Mg6AuPd (P4/mmm)

Mg6AuPd was modelled from Mg6AuCu (Pmm2; itself made from Mg3Cu by substitution) by replacing Cu by Pd.

How was it computed?
We optimised the atoms and lattice with plane-wave PBEsol in VASP, keeping the symmetry. For comparison we relaxed it with the machine-learned potential PET-OMat-S.

Computing times, on virtual CPUs of a shared server
Method | k-points | One run
PBEsol (VASP) | 8×4×8 | 82 s on 1 CPU
PET-OMat-S | n/a | under 1 s on 1 CPU
One run is the wall time to compute the 8-atom cell from scratch, at fixed geometry with those k-points, plus any analysis of its bands, orbitals and charges, which differs between methods.

The density of states is a broadened average over interpolated bands, and can be 20% or more from the value at the Fermi level itself. A review of the runs doubts the density of states from PBEsol (VASP), as the k-mesh, or the interpolation on it, may be too coarse.

Where are the atoms?
The crystal is tetragonal (P4/mmm). Its primitive cell in extended XYZ format, in Å:
8
Lattice="4.184 0 0 0 8.3984 0 0 0 4.184" pbc="T T T"
Mg 0 6.335 1.046
Mg 2.092 6.335 3.138
Mg 2.092 0 1.046
Mg 0 2.063 1.046
Mg 2.092 2.063 3.138
Mg 2.092 4.199 1.046
Pd 0 0 3.138
Au 0 4.199 3.138

What is known of its stability?
At 0 K, PET-OMat-S finds it unstable, with imaginary vibration in a supercell of 32 atoms (down to 45i cm⁻¹).

What does the calculation predict?
Formation energy (eV/atom): PBEsol gives −0.340, PET-OMat-S gives −0.347
Volume per atom (Å³): PBEsol gives 18.38, PET-OMat-S gives 19.00
Bulk modulus (GPa): PET-OMat-S gives 58
Density of states at E_F (states/eV per atom): PBEsol gives 0.30

It has no band gap in PBEsol. The force field EAM disagrees on the volume per atom, giving 20.41 Å³.